Crystal record: YNiGe3 (Cmmm)

The starting structure is Materials Project mp-8467.

VASP relaxed the atoms and the lattice in PBE, with PBE PAW potentials (Ni_pv, Ge_d, Y_sv), a 520 eV cutoff, Gaussian smearing of 0.1 eV and 6×7×6 k-points along the computed cell's own vectors. The spins are collinear and spin–orbit coupling is left out, so no moment has an orbital part. An atom's moment is the part within a sphere round it, so the atoms' moments needn't add up to the cell's.

Computing times, on virtual CPUs of a shared server
Method | k-points | Work | Runs | Total CPU time
PBE (VASP) | 6×7×6 | 1 cell of 10 atoms, relaxed | 7 | 7.6 h
A total includes any relaxation, mostly from another method's geometry, and further runs for band edges, spin states, other properties or references, whose cells and meshes can differ.

The PBE formation energy is against the pure elements, each relaxed by the same method, and has no fitted corrections. In a test on known compounds, such values lay typically 0.05 eV per atom from measured enthalpies, and over 0.18 in one case of ten. It doesn't show whether the crystal is stable against other compounds.

The crystal is orthorhombic (Cmmm). Its 10-atom cell in fractional coordinates:
a, b, c = 4.096, 4.105, 11.043 Å; α, β, γ = 90°, 79.31°, 90°
Ni 0.3894 0 0.2212
Ni 0.6106 0 0.7788
Ge 0.9425 0 0.1149
Ge 0.0575 0 0.8851
Ge 0.7164 0 0.5673
Ge 0.2836 0 0.4327
Ge 0.5574 0.5 0.8852
Ge 0.4426 0.5 0.1148
Y 0.1686 0.5 0.6628
Y 0.8314 0.5 0.3372

Spin moments in μB, in the same order of atoms:
PBE: 0.00 0.00 0.00 0.00 0.00 0.00 0.00 0.00 0.00 0.00

Net spin moment of the 10-atom cell: PBE gives 0.00 μB
Formation energy: PBE gives −0.580 eV/atom
Volume: PBE gives 18.25 Å³ per atom

In PBE the state given has no atom with a moment of 0.1 μB or more, and no gap or one of under 0.1 eV. Its spins started with sizes of 1.5 μB on Ni. The crystal was first relaxed from a start with parallel spins, and two other patterns of signs were then tried at that geometry. Both ended with much the same moments as the first. An order that wasn't tried may lie lower. The relaxation kept the symmetry of the atoms and their starting spins. Any distortions of under 0.02 Å were then averaged out.